Relaxed structures: Fe2Si5

In Fe2Si5, every Fe atom was replaced by Mn, Co, Ni or Ru. Each began in the structure of Fe2Si5, and the atoms and the lattice relaxed within its symmetry.

Co2Si5 (P4/mmm), spin-polarized, relaxed in PBE (VASP):
{"group": "P4/mmm", "cell": {"a": 2.693, "c": 25.802}, "sites": [["Co", "2g", 0, 0, 0.2016], ["Co", "2g", 0, 0, 0.4004], ["Si", "2h", 0.5, 0.5, 0.0511], ["Si", "2h", 0.5, 0.5, 0.1439], ["Si", "2h", 0.5, 0.5, 0.2553], ["Si", "2h", 0.5, 0.5, 0.3457], ["Si", "2h", 0.5, 0.5, 0.4548]]}

Ru2Si5 (P4/mmm), held on the lattice of Fe2Si5, relaxed in PBE (VASP):
{"group": "P4/mmm", "cell": {"a": 2.683, "c": 25.704}, "sites": [["Ru", "2g", 0, 0, 0.1937], ["Ru", "2g", 0, 0, 0.3977], ["Si", "2h", 0.5, 0.5, 0.0459], ["Si", "2h", 0.5, 0.5, 0.1339], ["Si", "2h", 0.5, 0.5, 0.2517], ["Si", "2h", 0.5, 0.5, 0.339], ["Si", "2h", 0.5, 0.5, 0.4564]]}
